Relaxed structures: Cu2HgGeS4

In Cu2HgGeS4, one Ge atom in 4 was replaced by Na or Re. All runs used one cell of 32 atoms, in which the atoms and the lattice relaxed.

Cu2HgGeS4 (I-42m), relaxed in PBE0:
{"group": "I-42m", "cell": {"a": 5.514, "c": 10.6}, "sites": [["Cu", "4d", 0, 0.5, 0.25], ["Ge", "2b", 0, 0, 0.5], ["Hg", "2a", 0, 0, 0], ["S", "8i", 0.2248, 0.2248, 0.6315]]}

Na substituting for Ge in Cu2HgGeS4 (I-42m), 1 in 4, spin-polarized, relaxed in r2SCAN:
{"group": "I-4m2", "cell": {"a": 7.758, "c": 21.635}, "sites": [["Cu", "16j", 0.24, 0.245, 0.873], ["Ge", "2a", 0, 0, 0], ["Ge", "2c", 0, 0.5, 0.25], ["Ge", "2d", 0, 0.5, 0.75], ["Hg", "4e", 0, 0, 0.2621], ["Hg", "4f", 0, 0.5, 0.5125], ["Na", "2b", 0, 0, 0.5], ["S", "8i", 0, 0.2298, 0.0651], ["S", "8i", 0, 0.243, 0.5803], ["S", "8i", 0, 0.2616, 0.8109], ["S", "8i", 0, 0.2833, 0.3199]]}

Na substituting for Ge in Cu2HgGeS4 (I-42m), 1 in 4, spin-polarized, relaxed in PBEsol:
{"group": "I-4m2", "cell": {"a": 7.684, "c": 21.523}, "sites": [["Cu", "16j", 0.2409, 0.2444, 0.8728], ["Ge", "2a", 0, 0, 0], ["Ge", "2c", 0, 0.5, 0.25], ["Ge", "2d", 0, 0.5, 0.75], ["Hg", "4e", 0, 0, 0.2611], ["Hg", "4f", 0, 0.5, 0.5108], ["Na", "2b", 0, 0, 0.5], ["S", "8i", 0, 0.2325, 0.0662], ["S", "8i", 0, 0.2451, 0.5804], ["S", "8i", 0, 0.259, 0.812], ["S", "8i", 0, 0.2805, 0.321]]}

Na substituting for Ge in Cu2HgGeS4 (I-42m), 1 in 4, spin-polarized, relaxed in HSE06:
{"group": "I-4m2", "cell": {"a": 7.734, "c": 22.111}, "sites": [["Cu", "16j", 0.2392, 0.2412, 0.8736], ["Ge", "2a", 0, 0, 0], ["Ge", "2c", 0, 0.5, 0.25], ["Ge", "2d", 0, 0.5, 0.75], ["Hg", "4e", 0, 0, 0.2616], ["Hg", "4f", 0, 0.5, 0.5147], ["Na", "2b", 0, 0, 0.5], ["S", "8i", 0, 0.2311, 0.0625], ["S", "8i", 0, 0.2425, 0.5803], ["S", "8i", 0, 0.263, 0.809], ["S", "8i", 0, 0.2837, 0.3177]]}

Re substituting for Ge in Cu2HgGeS4 (I-42m), 1 in 4, spin-polarized, relaxed in r2SCAN:
{"group": "I-4m2", "cell": {"a": 7.833, "c": 20.787}, "sites": [["Cu", "16j", 0.2484, 0.2484, 0.1248], ["Ge", "2a", 0, 0, 0], ["Ge", "2c", 0, 0.5, 0.25], ["Ge", "2d", 0, 0.5, 0.75], ["Hg", "4e", 0, 0, 0.2507], ["Hg", "4f", 0, 0.5, 0.5082], ["Re", "2b", 0, 0, 0.5], ["S", "8i", 0, 0.2199, 0.5687], ["S", "8i", 0, 0.2278, 0.0664], ["S", "8i", 0, 0.275, 0.8179], ["S", "8i", 0, 0.2752, 0.3176]]}

Re substituting for Ge in Cu2HgGeS4 (I-42m), 1 in 4, spin-polarized, relaxed in PBEsol:
{"group": "I-4m2", "cell": {"a": 7.754, "c": 20.734}, "sites": [["Cu", "16j", 0.2486, 0.249, 0.1248], ["Ge", "2a", 0, 0, 0], ["Ge", "2c", 0, 0.5, 0.25], ["Ge", "2d", 0, 0.5, 0.75], ["Hg", "4e", 0, 0, 0.2501], ["Hg", "4f", 0, 0.5, 0.5066], ["Re", "2b", 0, 0, 0.5], ["S", "8i", 0, 0.2205, 0.569], ["S", "8i", 0, 0.2304, 0.0672], ["S", "8i", 0, 0.2724, 0.3184], ["S", "8i", 0, 0.2726, 0.819]]}

Re substituting for Ge in Cu2HgGeS4 (I-42m), 1 in 4, spin-polarized, relaxed in PBE0:
{"group": "I-4m2", "cell": {"a": 7.825, "c": 21.057}, "sites": [["Cu", "16j", 0.2471, 0.2482, 0.1249], ["Ge", "2a", 0, 0, 0], ["Ge", "2c", 0, 0.5, 0.25], ["Ge", "2d", 0, 0.5, 0.75], ["Hg", "4e", 0, 0, 0.2509], ["Hg", "4f", 0, 0.5, 0.5085], ["Re", "2b", 0, 0, 0.5], ["S", "8i", 0, 0.222, 0.5671], ["S", "8i", 0, 0.2273, 0.0645], ["S", "8i", 0, 0.2747, 0.8156], ["S", "8i", 0, 0.276, 0.3158]]}

Re substituting for Ge in Cu2HgGeS4 (I-42m), 1 in 4, spin-polarized, relaxed in HSE06:
{"group": "I-4m2", "cell": {"a": 7.832, "c": 21.065}, "sites": [["Cu", "16j", 0.2471, 0.2483, 0.1249], ["Ge", "2a", 0, 0, 0], ["Ge", "2c", 0, 0.5, 0.25], ["Ge", "2d", 0, 0.5, 0.75], ["Hg", "4e", 0, 0, 0.2508], ["Hg", "4f", 0, 0.5, 0.5087], ["Re", "2b", 0, 0, 0.5], ["S", "8i", 0, 0.2216, 0.5671], ["S", "8i", 0, 0.2274, 0.0645], ["S", "8i", 0, 0.2746, 0.8157], ["S", "8i", 0, 0.2759, 0.3159]]}
